Orthorhombic Re5Fe from first principles

Re5Fe was modelled from Mn5Fe (Cmmm) by replacing Mn by Re.

The geometry is from r2SCAN (500 eV cutoff) under symmetry constraints. Values from PBEsol and the machine-learned potential PET-OMat-S follow a separate relaxation.

Computing times, on virtual CPUs of a shared AMD EPYC server
Method | k-points | One run
r2SCAN | 12×12×12 | 2.1 min on 2 CPUs
PBEsol | 12×12×12 | 75 s on 2 CPUs
r2SCAN (second run) | 12×12×12 | 89 s on 2 CPUs
PET-OMat-S | n/a | under 1 s on 1 CPU
PBEsol+DMFT (w2dynamics) | 10×10×10 | not given
One run is the wall time to compute the 6-atom cell from scratch, at fixed geometry with those k-points, plus any analysis of its bands, orbitals and charges, which differs between methods. DMFT's k-points and times are for primitive cells, which can have fewer atoms, and one run covers its bands and all the iterations of its loop.

r2SCAN tends to overstate a metal's moments. The density of states is a broadened average over interpolated bands, and can be 20% or more from the value at the Fermi level itself. The spins were started parallel, and another order may lie lower.

data_Re5Fe
_symmetry_space_group_name_H-M 'Cmmm'
_symmetry_Int_Tables_number 65
_cell_length_a 3.862
_cell_length_b 11.434
_cell_length_c 3.865
_cell_angle_alpha 90
_cell_angle_beta 90
_cell_angle_gamma 90
loop_
_atom_site_label
_atom_site_fract_x
_atom_site_fract_y
_atom_site_fract_z
Re1 0 0 0
Re2 0 0.3361 0
Re3 0 0.1659 0.5
Fe1 0 0.5 0.5

Formation energy (eV/atom): r2SCAN gives 0.113, PBEsol gives 0.067, PET-OMat-S gives 0.080
Spin moment per atom (μB): r2SCAN gives 0.36, PBEsol gives 0.11
Volume per atom (Å³): r2SCAN gives 14.22, PBEsol gives 13.89, PET-OMat-S gives 14.38
Bulk modulus (GPa): r2SCAN gives 333, PBEsol gives 364, PET-OMat-S gives 311
Density of states at E_F (states/eV per atom): r2SCAN gives 0.71, PBEsol gives 0.93
Shear modulus (GPa): r2SCAN gives 155, PBEsol gives 176, PET-OMat-S gives 136

It has no band gap in r2SCAN, and the states at the Fermi level are mainly Re d. The hybrid HSE06 in a DFT program has no result, as its electronic state failed the program's own checks. The hybrid HSE12s in a DFT program has no result, as its electronic state failed the program's own checks. Dynamical mean-field theory (PBEsol+DMFT in w2dynamics; U = 6.6 eV and J = 0.82 eV on Fe d) describes the paramagnet at 600 K. Such results depend on U and J. The paramagnet is a Fermi liquid. It has a mass enhancement of 1.4 and unscreened d moments of up to 0.8 μB.

At 0 K, PBEsol finds no imaginary vibration at the zone centre. In r2SCAN it is unstable against its elements.